Relaxed structures: YSc2N3

In YSc2N3, one N atom in 18 (next to 2 Sc and 3 Y) was replaced by Si, P or As. All runs used one cell of 36 atoms, in which the atoms and the lattice relaxed.

YSc2N3 (Cmcm), relaxed in HSE06:
{"group": "Cmcm", "cell": {"a": 11.43, "b": 6.567, "c": 4.65}, "sites": [["N", "4c", 0, 0.3147, 0.75], ["N", "8g", 0.1751, 0.1589, 0.25], ["Sc", "8g", 0.1707, 0.1629, 0.75], ["Y", "4c", 0, 0.3247, 0.25]]}

YSc2N3 (Cmcm), relaxed in r2SCAN+D3(BJ):
{"group": "Cmcm", "cell": {"a": 11.41, "b": 6.554, "c": 4.651}, "sites": [["N", "4c", 0, 0.3144, 0.75], ["N", "8g", 0.1752, 0.1589, 0.25], ["Sc", "8g", 0.1706, 0.163, 0.75], ["Y", "4c", 0, 0.3249, 0.25]]}

Si substituting for N (next to 2 Sc and 3 Y) in YSc2N3 (Cmcm), 1 in 18, spin-polarized, relaxed in HSE06:
36
Lattice="0 6.469 -4.7578 5.9225 -3.2211 -4.7391 -5.9225 -3.2211 -4.7391" pbc="T T T"
N 0 -2.062 -12.146
N -1.97 1.043 -12.087
N 1.97 1.043 -12.087
Y 0 -2.097 -9.86
Sc -2.011 1.101 -9.859
Sc 2.011 1.101 -9.859
N 0 -4.47 -9.823
N -2.058 -1.026 -9.768
N 2.058 -1.026 -9.768
N 0 2.071 -9.808
N -3.804 2.194 -9.661
N 3.804 2.194 -9.661
Y 0 -4.404 -7.477
N 0 -1.997 -7.468
Sc -2.023 -1.03 -7.525
Sc 2.023 -1.03 -7.525
Y 0 1.948 -7.471
Sc -3.877 2.17 -7.464
Sc 3.877 2.17 -7.464
N -3.769 -2.125 -7.387
N 3.769 -2.125 -7.387
N -2.071 1.045 -7.361
N 2.071 1.045 -7.361
Sc -3.918 -2.2 -5.166
Sc 3.918 -2.2 -5.166
Y 0 -2.043 -5.233
Sc -2.042 1.097 -5.152
Sc 2.042 1.097 -5.152
N 0 1.99 -5.055
N -2.141 -1.021 -5.025
N 2.141 -1.021 -5.025
Y 0 4.355 -4.889
Sc -2.341 -0.953 -2.844
Sc 2.341 -0.953 -2.844
Si 0 -1.734 -2.658
Y 0 1.887 -2.727

Si substituting for N (next to 2 Sc and 3 Y) in YSc2N3 (Cmcm), 1 in 18, spin-polarized, relaxed in PBEsol:
36
Lattice="0 6.3515 -4.7082 5.9775 -3.1624 -4.6896 -5.9775 -3.1624 -4.6896" pbc="T T T"
N 0 -2.024 -12.024
N -1.977 1.012 -11.974
N 1.977 1.012 -11.974
Y 0 -2.058 -9.758
N 0 -4.401 -9.719
N -2.068 -1.028 -9.674
N 2.068 -1.028 -9.674
Sc -2.015 1.085 -9.743
Sc 2.015 1.085 -9.743
N 0 2.04 -9.702
N -3.834 2.127 -9.585
N 3.834 2.127 -9.585
Y 0 -4.343 -7.396
N 0 -1.953 -7.39
Sc -2.03 -1.023 -7.435
Sc 2.03 -1.023 -7.435
Y 0 1.947 -7.386
Sc -3.92 2.096 -7.385
Sc 3.92 2.096 -7.385
N -3.8 -2.069 -7.322
N 3.8 -2.069 -7.322
N -2.073 1.048 -7.297
N 2.073 1.048 -7.297
Y 0 -1.981 -5.17
Sc -3.955 -2.151 -5.102
Sc 3.955 -2.151 -5.102
Sc -2.063 1.093 -5.085
Sc 2.063 1.093 -5.085
N -2.157 -1.018 -4.981
N 2.157 -1.018 -4.981
N 0 1.958 -5.01
Y 0 4.284 -4.846
Sc -2.374 -0.953 -2.788
Sc 2.374 -0.953 -2.788
Y 0 1.789 -2.7
Si 0 -1.546 -2.626

Si substituting for N (next to 2 Sc and 3 Y) in YSc2N3 (Cmcm), 1 in 18, spin-polarized, relaxed in r2SCAN:
36
Lattice="0 6.4776 -4.7753 5.9311 -3.2255 -4.7568 -5.9311 -3.2255 -4.7568" pbc="T T T"
N 0 -2.066 -12.191
N -1.974 1.043 -12.129
N 1.974 1.043 -12.129
N 0 -4.475 -9.859
Y 0 -2.098 -9.897
Sc -2.014 1.102 -9.901
Sc 2.014 1.102 -9.901
N -2.061 -1.027 -9.801
N 2.061 -1.027 -9.801
N 0 2.071 -9.846
N -3.81 2.198 -9.695
N 3.81 2.198 -9.695
Sc -2.026 -1.032 -7.557
Sc 2.026 -1.032 -7.557
Y 0 -4.409 -7.507
N 0 -1.998 -7.498
Y 0 1.943 -7.503
Sc -3.885 2.171 -7.495
Sc 3.885 2.171 -7.495
N -3.776 -2.125 -7.409
N 3.776 -2.125 -7.409
N -2.078 1.045 -7.385
N 2.078 1.045 -7.385
Y 0 -2.044 -5.254
Sc -3.923 -2.199 -5.186
Sc 3.923 -2.199 -5.186
Sc -2.045 1.099 -5.173
Sc 2.045 1.099 -5.173
N 0 1.991 -5.074
N -2.142 -1.021 -5.039
N 2.142 -1.021 -5.039
Y 0 4.362 -4.912
Sc -2.34 -0.953 -2.855
Sc 2.34 -0.953 -2.855
Si 0 -1.752 -2.67
Y 0 1.897 -2.738

Si substituting for N (next to 2 Sc and 3 Y) in YSc2N3 (Cmcm), 1 in 18, spin-polarized, relaxed in r2SCAN+D3(BJ):
36
Lattice="0 6.4186 -4.7434 5.9482 -3.1965 -4.7255 -5.9482 -3.1965 -4.7255" pbc="T T T"
N 0 -2.046 -12.112
N -1.975 1.029 -12.064
N 1.975 1.029 -12.064
N 0 -4.442 -9.793
Y 0 -2.079 -9.829
Sc -2.014 1.093 -9.823
Sc 2.014 1.093 -9.823
N 0 2.053 -9.78
N -2.063 -1.026 -9.745
N 2.063 -1.026 -9.745
N -3.819 2.166 -9.65
N 3.819 2.166 -9.65
Y 0 -4.376 -7.453
Sc -2.027 -1.027 -7.495
Sc 2.027 -1.027 -7.495
N -3.785 -2.099 -7.373
N 3.785 -2.099 -7.373
N 0 -1.975 -7.448
Y 0 1.939 -7.446
Sc -3.9 2.137 -7.441
Sc 3.9 2.137 -7.441
N -2.078 1.046 -7.349
N 2.078 1.046 -7.349
Y 0 -2.016 -5.214
Sc -3.934 -2.175 -5.141
Sc 3.934 -2.175 -5.141
Sc -2.052 1.096 -5.128
Sc 2.052 1.096 -5.128
N -2.148 -1.018 -5.016
N 2.148 -1.018 -5.016
N 0 1.972 -5.044
Y 0 4.324 -4.881
Sc -2.351 -0.952 -2.819
Sc 2.351 -0.952 -2.819
Si 0 -1.679 -2.65
Y 0 1.852 -2.717

P substituting for N (next to 2 Sc and 3 Y) in YSc2N3 (Cmcm), 1 in 18, relaxed in HSE06:
36
Lattice="0 6.5121 -4.7923 5.8264 -3.2459 -4.7782 -5.8264 -3.2459 -4.7782" pbc="T T T"
N 0 -2.062 -12.228
N -1.975 1.061 -12.174
N 1.975 1.061 -12.174
Sc -1.991 1.103 -9.959
Sc 1.991 1.103 -9.959
N 0 -4.483 -9.897
Y 0 -2.099 -9.928
N 0 2.059 -9.898
N -2.04 -1.018 -9.825
N 2.04 -1.018 -9.825
N -3.756 2.229 -9.715
N 3.756 2.229 -9.715
Sc -2.002 -1.042 -7.595
Sc 2.002 -1.042 -7.595
Y 0 -4.416 -7.545
N 0 -2.017 -7.544
Y 0 1.937 -7.547
Sc -3.821 2.201 -7.533
Sc 3.821 2.201 -7.533
P 0 4.562 -7.492
N -3.744 -2.172 -7.427
N 3.744 -2.172 -7.427
N -2.052 1.034 -7.401
N 2.052 1.034 -7.401
Y 0 -2.077 -5.271
Sc -3.853 -2.208 -5.21
Sc 3.853 -2.208 -5.21
Sc -1.999 1.091 -5.201
Sc 1.999 1.091 -5.201
N -2.097 -1.023 -5.062
N 2.097 -1.023 -5.062
N 0 2.007 -5.083
Y 0 4.397 -4.959
Sc -2.219 -0.975 -2.877
Sc 2.219 -0.975 -2.877
Y 0 2.014 -2.746

P substituting for N (next to 2 Sc and 3 Y) in YSc2N3 (Cmcm), 1 in 18, relaxed in PBEsol:
36
Lattice="0 6.4626 -4.7769 5.8063 -3.2202 -4.7614 -5.8063 -3.2202 -4.7614" pbc="T T T"
N 0 -2.049 -12.187
N -1.963 1.05 -12.119
N 1.963 1.05 -12.119
N 0 -4.446 -9.861
Y 0 -2.082 -9.899
Sc -1.981 1.098 -9.932
Sc 1.981 1.098 -9.932
N 0 2.053 -9.863
N -2.029 -1.012 -9.783
N 2.029 -1.012 -9.783
N -3.748 2.208 -9.678
N 3.748 2.208 -9.678
Sc -1.99 -1.037 -7.576
Sc 1.99 -1.037 -7.576
Y 0 -4.378 -7.526
N 0 -1.999 -7.522
Y 0 1.922 -7.53
Sc -3.814 2.176 -7.512
Sc 3.814 2.176 -7.512
P 0 4.537 -7.471
N -3.733 -2.149 -7.39
N 3.733 -2.149 -7.39
N -2.046 1.03 -7.369
N 2.046 1.03 -7.369
Y 0 -2.053 -5.256
Sc -3.84 -2.187 -5.198
Sc 3.84 -2.187 -5.198
Sc -1.991 1.087 -5.188
Sc 1.991 1.087 -5.188
N 0 1.997 -5.069
N -2.085 -1.017 -5.036
N 2.085 -1.017 -5.036
Y 0 4.363 -4.953
Sc -2.213 -0.97 -2.867
Sc 2.213 -0.97 -2.867
Y 0 1.998 -2.744

P substituting for N (next to 2 Sc and 3 Y) in YSc2N3 (Cmcm), 1 in 18, relaxed in r2SCAN:
36
Lattice="0 6.5192 -4.8173 5.8304 -3.2485 -4.8019 -5.8304 -3.2485 -4.8019" pbc="T T T"
N 0 -2.063 -12.289
N -1.977 1.062 -12.222
N 1.977 1.062 -12.222
Y 0 -2.1 -9.98
Sc -1.993 1.106 -10.018
Sc 1.993 1.106 -10.018
N 0 -4.487 -9.946
N -2.041 -1.017 -9.867
N 2.041 -1.017 -9.867
N 0 2.064 -9.948
N -3.76 2.234 -9.755
N 3.76 2.234 -9.755
Y 0 -4.417 -7.587
N 0 -2.018 -7.583
Sc -2.002 -1.042 -7.64
Sc 2.002 -1.042 -7.64
Y 0 1.937 -7.591
Sc -3.826 2.202 -7.575
Sc 3.826 2.202 -7.575
N -3.746 -2.173 -7.456
N 3.746 -2.173 -7.456
P 0 4.565 -7.531
N -2.057 1.035 -7.432
N 2.057 1.035 -7.432
Y 0 -2.078 -5.299
Sc -3.856 -2.21 -5.245
Sc 3.856 -2.21 -5.245
Sc -2 1.093 -5.233
Sc 2 1.093 -5.233
N -2.098 -1.023 -5.083
N 2.098 -1.023 -5.083
N 0 2.01 -5.108
Y 0 4.402 -4.989
Sc -2.22 -0.976 -2.901
Sc 2.22 -0.976 -2.901
Y 0 2.022 -2.763

P substituting for N (next to 2 Sc and 3 Y) in YSc2N3 (Cmcm), 1 in 18, relaxed in r2SCAN+D3(BJ):
36
Lattice="0 6.491 -4.7854 5.8255 -3.2354 -4.7714 -5.8255 -3.2354 -4.7714" pbc="T T T"
N 0 -2.054 -12.21
N -1.973 1.055 -12.161
N 1.973 1.055 -12.161
N 0 -4.469 -9.881
Y 0 -2.091 -9.913
Sc -1.989 1.099 -9.942
Sc 1.989 1.099 -9.942
N 0 2.052 -9.885
N -2.038 -1.016 -9.813
N 2.038 -1.016 -9.813
N -3.757 2.219 -9.709
N 3.757 2.219 -9.709
Sc -2 -1.041 -7.581
Sc 2 -1.041 -7.581
Y 0 -4.399 -7.534
N 0 -2.005 -7.536
Y 0 1.926 -7.536
Sc -3.825 2.188 -7.521
Sc 3.825 2.188 -7.521
P 0 4.547 -7.483
N -3.745 -2.161 -7.419
N 3.745 -2.161 -7.419
N -2.056 1.032 -7.396
N 2.056 1.032 -7.396
Y 0 -2.067 -5.264
Sc -3.853 -2.197 -5.197
Sc 3.853 -2.197 -5.197
Sc -1.999 1.09 -5.189
Sc 1.999 1.09 -5.189
N -2.094 -1.021 -5.057
N 2.094 -1.021 -5.057
N 0 1.999 -5.078
Y 0 4.382 -4.956
Sc -2.216 -0.974 -2.863
Sc 2.216 -0.974 -2.863
Y 0 2.011 -2.741

As substituting for N (next to 2 Sc and 3 Y) in YSc2N3 (Cmcm), 1 in 18, relaxed in HSE06:
36
Lattice="0 6.4832 -4.8571 5.8381 -3.2224 -4.8305 -5.8381 -3.2224 -4.8305" pbc="T T T"
N 0 -2.053 -12.354
N -1.966 1.073 -12.27
N 1.966 1.073 -12.27
Y 0 -2.084 -10.05
Sc -1.997 1.122 -10.088
Sc 1.997 1.122 -10.088
N 0 -4.47 -10.014
N 0 2.075 -10.007
N -2.041 -0.999 -9.922
N 2.041 -0.999 -9.922
N -3.762 2.224 -9.768
N 3.762 2.224 -9.768
Sc -2.001 -1.024 -7.703
Sc 2.001 -1.024 -7.703
Y 0 -4.394 -7.641
N 0 -2 -7.634
Y 0 1.934 -7.648
Sc -3.826 2.197 -7.618
Sc 3.826 2.197 -7.618
As 0 4.621 -7.569
N -3.736 -2.151 -7.507
N 3.736 -2.151 -7.507
N -2.048 1.044 -7.463
N 2.048 1.044 -7.463
Y 0 -2.055 -5.353
Sc -3.869 -2.213 -5.317
Sc 3.869 -2.213 -5.317
Sc -2.005 1.101 -5.287
Sc 2.005 1.101 -5.287
N -2.122 -1.016 -5.129
N 2.122 -1.016 -5.129
N 0 1.998 -5.136
Y 0 4.375 -4.981
Sc -2.28 -0.956 -2.983
Sc 2.28 -0.956 -2.983
Y 0 1.973 -2.793

As substituting for N (next to 2 Sc and 3 Y) in YSc2N3 (Cmcm), 1 in 18, relaxed in PBEsol:
36
Lattice="0 6.4222 -4.8207 5.8412 -3.1915 -4.7935 -5.8412 -3.1915 -4.7935" pbc="T T T"
N 0 -2.038 -12.262
N -1.96 1.056 -12.18
N 1.96 1.056 -12.18
Y 0 -2.064 -9.975
Sc -1.992 1.116 -10.006
Sc 1.992 1.116 -10.006
N 0 -4.429 -9.936
N 0 2.065 -9.929
N -2.036 -0.996 -9.849
N 2.036 -0.996 -9.849
N -3.766 2.193 -9.705
N 3.766 2.193 -9.705
Y 0 -4.352 -7.584
N 0 -1.977 -7.58
Sc -1.997 -1.019 -7.642
Sc 1.997 -1.019 -7.642
Y 0 1.923 -7.59
Sc -3.837 2.161 -7.558
Sc 3.837 2.161 -7.558
N -3.74 -2.121 -7.454
N 3.74 -2.121 -7.454
As 0 4.614 -7.516
N -2.046 1.042 -7.41
N 2.046 1.042 -7.41
Sc -3.871 -2.185 -5.265
Sc 3.871 -2.185 -5.265
Y 0 -2.019 -5.314
Sc -2.007 1.097 -5.245
Sc 2.007 1.097 -5.245
N -2.117 -1.011 -5.09
N 2.117 -1.011 -5.09
N 0 1.982 -5.105
Y 0 4.333 -4.952
Sc -2.283 -0.951 -2.944
Sc 2.283 -0.951 -2.944
Y 0 1.935 -2.774

As substituting for N (next to 2 Sc and 3 Y) in YSc2N3 (Cmcm), 1 in 18, relaxed in r2SCAN:
36
Lattice="0 6.4898 -4.8707 5.8515 -3.2256 -4.844 -5.8515 -3.2256 -4.844" pbc="T T T"
N 0 -2.055 -12.389
N -1.971 1.073 -12.304
N 1.971 1.073 -12.304
Y 0 -2.086 -10.078
Sc -2 1.123 -10.115
Sc 2 1.123 -10.115
N 0 -4.474 -10.042
N 0 2.076 -10.035
N -2.045 -1.001 -9.949
N 2.045 -1.001 -9.949
N -3.771 2.226 -9.794
N 3.771 2.226 -9.794
Y 0 -4.398 -7.663
N 0 -2.001 -7.656
Sc -2.004 -1.026 -7.725
Sc 2.004 -1.026 -7.725
Y 0 1.935 -7.67
Sc -3.839 2.196 -7.641
Sc 3.839 2.196 -7.641
As 0 4.628 -7.592
N -3.745 -2.151 -7.528
N 3.745 -2.151 -7.528
N -2.055 1.045 -7.483
N 2.055 1.045 -7.483
Y 0 -2.054 -5.368
Sc -3.877 -2.212 -5.331
Sc 3.877 -2.212 -5.331
Sc -2.011 1.103 -5.303
Sc 2.011 1.103 -5.303
N 0 1.999 -5.152
N -2.125 -1.017 -5.144
N 2.125 -1.017 -5.144
Y 0 4.38 -5
Sc -2.282 -0.958 -2.989
Sc 2.282 -0.958 -2.989
Y 0 1.975 -2.802

As substituting for N (next to 2 Sc and 3 Y) in YSc2N3 (Cmcm), 1 in 18, relaxed in r2SCAN+D3(BJ):
36
Lattice="0 6.4559 -4.848 5.843 -3.2085 -4.821 -5.843 -3.2085 -4.821" pbc="T T T"
N 0 -2.045 -12.33
N -1.966 1.066 -12.25
N 1.966 1.066 -12.25
Sc -1.996 1.12 -10.063
Sc 1.996 1.12 -10.063
N 0 -4.452 -9.993
Y 0 -2.075 -10.029
N 0 2.068 -9.988
N -2.04 -0.997 -9.904
N 2.04 -0.997 -9.904
N -3.766 2.211 -9.753
N 3.766 2.211 -9.753
Sc -2 -1.022 -7.685
Sc 2 -1.022 -7.685
Y 0 -4.374 -7.626
N 0 -1.987 -7.622
Y 0 1.928 -7.632
Sc -3.836 2.18 -7.601
Sc 3.836 2.18 -7.601
As 0 4.614 -7.556
N -3.74 -2.137 -7.497
N 3.74 -2.137 -7.497
N -2.051 1.044 -7.451
N 2.051 1.044 -7.451
Sc -3.873 -2.2 -5.301
Sc 3.873 -2.2 -5.301
Y 0 -2.039 -5.343
Sc -2.008 1.1 -5.274
Sc 2.008 1.1 -5.274
N -2.121 -1.014 -5.122
N 2.121 -1.014 -5.122
N 0 1.988 -5.13
Y 0 4.357 -4.978
Sc -2.279 -0.956 -2.97
Sc 2.279 -0.956 -2.97
Y 0 1.959 -2.788
